Relaxed structures: Mn2P

The amount of B in Mn2P was varied, by putting it in place of one P atom (site 1 of 2) in cells of 27 and 18 atoms. In each cell the atoms and the lattice relaxed.

Mn2P (P-62m), spin-polarized, relaxed in r2SCAN (doubtful):
{"group": "P-62m", "cell": {"a": 6.104, "c": 3.34}, "sites": [["Mn", "3f", 0, 0.742, 0], ["Mn", "3g", 0, 0.4017, 0.5], ["P", "1b", 0, 0, 0.5], ["P", "2c", "1/3", "2/3", 0]]}

B substituting for P (site 1 of 2) in Mn2P (P-62m), 11.1% B, spin-polarized, relaxed in PBE:
{"group": "R3", "cell": {"a": 10.441, "c": 9.721}, "sites": [["B", "3a", 0, 0, 0.6682], ["Mn", "9b", 0.0633, 0.1848, 0.5084], ["Mn", "9b", 0.0644, 0.1868, 0.8262], ["Mn", "9b", 0.0673, 0.2008, 0.1661], ["Mn", "9b", 0.1703, 0.7544, 0.6658], ["Mn", "9b", 0.1715, 0.7527, 0.9976], ["Mn", "9b", 0.1727, 0.7511, 0.3359], ["P", "3a", 0, 0, 0.0012], ["P", "3a", 0, 0, 0.3313], ["P", "9b", 0.0002, 0.3342, 0], ["P", "9b", 0.0025, 0.6678, 0.1665]]}

B substituting for P (site 1 of 2) in Mn2P (P-62m), 16.7% B, spin-polarized, relaxed in PBE:
{"group": "P-6", "cell": {"a": 6.008, "c": 6.459}, "sites": [["B", "1b", 0, 0, 0.5], ["Mn", "3j", 0.41, 0.3366, 0], ["Mn", "3k", 0.4088, 0.3325, 0.5], ["Mn", "6l", 0.0584, 0.3094, 0.2611], ["P", "1a", 0, 0, 0], ["P", "1c", "1/3", "2/3", 0], ["P", "1d", "1/3", "2/3", 0.5], ["P", "2i", "2/3", "1/3", 0.2492]]}

B substituting for P (site 1 of 2) in Mn2P (P-62m), 16.7% B, spin-polarized, relaxed in r2SCAN (doubtful):
{"group": "P-6", "cell": {"a": 6.074, "c": 6.702}, "sites": [["B", "1b", 0, 0, 0.5], ["Mn", "3j", 0.4092, 0.3351, 0], ["Mn", "3k", 0.401, 0.3221, 0.5], ["Mn", "6l", 0.0667, 0.323, 0.2536], ["P", "1a", 0, 0, 0], ["P", "1c", "1/3", "2/3", 0], ["P", "1d", "1/3", "2/3", 0.5], ["P", "2i", "2/3", "1/3", 0.2487]]}
